Relaxed structures: IrCoNi2Si4

In IrCoNi2Si4, a fraction x of the Ir atoms was replaced by Pt. Every composition used one cell of 16 atoms with 2 of these sites, and the atoms and the lattice relaxed.

PtCoNi2Si4 (Pm), relaxed in PBEsol (VASP):
{"group": "Pm", "cell": {"a": 5.181, "b": 3.361, "c": 5.745, "beta": 90.2}, "sites": [["Co", "1a", 0.0055, 0, 0.1957], ["Ni", "1a", 0.5132, 0, 0.3087], ["Ni", "1b", 0.4961, 0.5, 0.6867], ["Pt", "1b", 0.9956, 0.5, 0.8101], ["Si", "1a", 0.186, 0, 0.5614], ["Si", "1a", 0.6686, 0, 0.9295], ["Si", "1b", 0.3146, 0.5, 0.1032], ["Si", "1b", 0.8205, 0.5, 0.4046]]}
